Relaxed structures: Mg3ZnO4

Biaxial strain was applied to Mg3ZnO4 in the (001) plane. Positive strain is tensile. The atoms and the rest of the lattice relaxed, so that the only stress is the imposed one.

Mg3ZnO4 (P-43m), -0.5% biaxial strain in the (001) plane, relaxed in PBE (VASP):
{"group": "P-42m", "cell": {"a": 4.586, "c": 4.641}, "sites": [["Mg", "1c", 0, 0, 0.5], ["Mg", "2e", 0, 0.5, 0], ["O", "4n", 0.2471, 0.2471, 0.7529], ["Zn", "1b", 0.5, 0.5, 0.5]]}

Mg3ZnO4 (P-43m), -1% biaxial strain in the (001) plane, relaxed in PBE (VASP):
{"group": "P-42m", "cell": {"a": 4.563, "c": 4.672}, "sites": [["Mg", "1c", 0, 0, 0.5], ["Mg", "2e", 0, 0.5, 0], ["O", "4n", 0.2471, 0.2471, 0.7529], ["Zn", "1b", 0.5, 0.5, 0.5]]}

Mg3ZnO4 (P-43m), -1.5% biaxial strain in the (001) plane, relaxed in PBE (VASP):
{"group": "P-42m", "cell": {"a": 4.539, "c": 4.703}, "sites": [["Mg", "1c", 0, 0, 0.5], ["Mg", "2e", 0, 0.5, 0], ["O", "4n", 0.2471, 0.2471, 0.7529], ["Zn", "1b", 0.5, 0.5, 0.5]]}

Mg3ZnO4 (P-43m), -1.5% biaxial strain in the (001) plane, other dimensions held, relaxed in PBE (VASP):
{"group": "P-42m", "cell": {"a": 4.539, "c": 4.609}, "sites": [["Mg", "1c", 0, 0, 0.5], ["Mg", "2e", 0, 0.5, 0], ["O", "4n", 0.247, 0.247, 0.753], ["Zn", "1b", 0.5, 0.5, 0.5]]}
